Relaxed structures: Ti2RuRh

In Ti2RuRh, every Ti atom was replaced by Zr, Hf or Ta. Each began in the structure of Ti2RuRh, and the atoms and the lattice relaxed within its symmetry.

Ti2RuRh (Fm-3m), relaxed in LDA (GPAW):
{"group": "Fm-3m", "cell": {"a": 6.064}, "sites": [["Rh", "4b", 0, 0, 0.5], ["Ru", "4a", 0, 0, 0], ["Ti", "8c", 0.25, 0.25, 0.25]]}

Ti2RuRh (Fm-3m), relaxed in MS-PBEl (VASP):
{"group": "Fm-3m", "cell": {"a": 6.161}, "sites": [["Rh", "4b", 0, 0, 0.5], ["Ru", "4a", 0, 0, 0], ["Ti", "8c", 0.25, 0.25, 0.25]]}

Ti2RuRh (Fm-3m), relaxed in SCAN (VASP):
{"group": "Fm-3m", "cell": {"a": 6.119}, "sites": [["Rh", "4b", 0, 0, 0.5], ["Ru", "4a", 0, 0, 0], ["Ti", "8c", 0.25, 0.25, 0.25]]}

Zr2RuRh (Fm-3m), relaxed in PBEsol (VASP):
{"group": "Fm-3m", "cell": {"a": 6.486}, "sites": [["Rh", "4b", 0, 0, 0.5], ["Ru", "4a", 0, 0, 0], ["Zr", "8c", 0.25, 0.25, 0.25]]}

Zr2RuRh (Fm-3m), relaxed in LDA (GPAW):
{"group": "Fm-3m", "cell": {"a": 6.433}, "sites": [["Rh", "4b", 0, 0, 0.5], ["Ru", "4a", 0, 0, 0], ["Zr", "8c", 0.25, 0.25, 0.25]]}

Zr2RuRh (Fm-3m), relaxed in MS-PBEl (VASP):
{"group": "Fm-3m", "cell": {"a": 6.537}, "sites": [["Rh", "4b", 0, 0, 0.5], ["Ru", "4a", 0, 0, 0], ["Zr", "8c", 0.25, 0.25, 0.25]]}

Zr2RuRh (Fm-3m), relaxed in SCAN (VASP):
{"group": "Fm-3m", "cell": {"a": 6.517}, "sites": [["Rh", "4b", 0, 0, 0.5], ["Ru", "4a", 0, 0, 0], ["Zr", "8c", 0.25, 0.25, 0.25]]}

Hf2RuRh (Fm-3m), relaxed in LDA (GPAW):
{"group": "Fm-3m", "cell": {"a": 6.387}, "sites": [["Hf", "8c", 0.25, 0.25, 0.25], ["Rh", "4b", 0, 0, 0.5], ["Ru", "4a", 0, 0, 0]]}

Hf2RuRh (Fm-3m), relaxed in MS-PBEl (VASP):
{"group": "Fm-3m", "cell": {"a": 6.457}, "sites": [["Hf", "8c", 0.25, 0.25, 0.25], ["Rh", "4b", 0, 0, 0.5], ["Ru", "4a", 0, 0, 0]]}

Hf2RuRh (Fm-3m), relaxed in SCAN (VASP):
{"group": "Fm-3m", "cell": {"a": 6.424}, "sites": [["Hf", "8c", 0.25, 0.25, 0.25], ["Rh", "4b", 0, 0, 0.5], ["Ru", "4a", 0, 0, 0]]}

Ta2RuRh (Fm-3m), unstable to distortion according to a learned potential, relaxed in PBEsol (VASP):
{"group": "Fm-3m", "cell": {"a": 6.3}, "sites": [["Rh", "4b", 0, 0, 0.5], ["Ru", "4a", 0, 0, 0], ["Ta", "8c", 0.25, 0.25, 0.25]]}

Ta2RuRh (Fm-3m), unstable to distortion according to a learned potential, relaxed in LDA (GPAW):
{"group": "Fm-3m", "cell": {"a": 6.256}, "sites": [["Rh", "4b", 0, 0, 0.5], ["Ru", "4a", 0, 0, 0], ["Ta", "8c", 0.25, 0.25, 0.25]]}

Ta2RuRh (Fm-3m), unstable to distortion according to a learned potential, relaxed in MS-PBEl (VASP):
{"group": "Fm-3m", "cell": {"a": 6.317}, "sites": [["Rh", "4b", 0, 0, 0.5], ["Ru", "4a", 0, 0, 0], ["Ta", "8c", 0.25, 0.25, 0.25]]}

Ta2RuRh (Fm-3m), unstable to distortion according to a learned potential, relaxed in SCAN (VASP):
{"group": "Fm-3m", "cell": {"a": 6.291}, "sites": [["Rh", "4b", 0, 0, 0.5], ["Ru", "4a", 0, 0, 0], ["Ta", "8c", 0.25, 0.25, 0.25]]}

Hf2RuRh (Fm-3m), held on the lattice of Ti2RuRh, relaxed in r2SCAN (VASP):
{"group": "Fm-3m", "cell": {"a": 6.157}, "sites": [["Hf", "8c", 0.25, 0.25, 0.25], ["Rh", "4b", 0, 0, 0.5], ["Ru", "4a", 0, 0, 0]]}

Hf2RuRh (Fm-3m), held on the lattice of Ti2RuRh, relaxed in PBEsol (VASP):
{"group": "Fm-3m", "cell": {"a": 6.108}, "sites": [["Hf", "8c", 0.25, 0.25, 0.25], ["Rh", "4b", 0, 0, 0.5], ["Ru", "4a", 0, 0, 0]]}

Hf2RuRh (Fm-3m), held on the lattice of Ti2RuRh, relaxed in LDA (GPAW):
{"group": "Fm-3m", "cell": {"a": 6.064}, "sites": [["Hf", "8c", 0.25, 0.25, 0.25], ["Rh", "4b", 0, 0, 0.5], ["Ru", "4a", 0, 0, 0]]}

Hf2RuRh (Fm-3m), held on the lattice of Ti2RuRh, relaxed in MS-PBEl (VASP):
{"group": "Fm-3m", "cell": {"a": 6.16}, "sites": [["Hf", "8c", 0.25, 0.25, 0.25], ["Rh", "4b", 0, 0, 0.5], ["Ru", "4a", 0, 0, 0]]}

Hf2RuRh (Fm-3m), held on the lattice of Ti2RuRh, relaxed in SCAN (VASP):
{"group": "Fm-3m", "cell": {"a": 6.119}, "sites": [["Hf", "8c", 0.25, 0.25, 0.25], ["Rh", "4b", 0, 0, 0.5], ["Ru", "4a", 0, 0, 0]]}
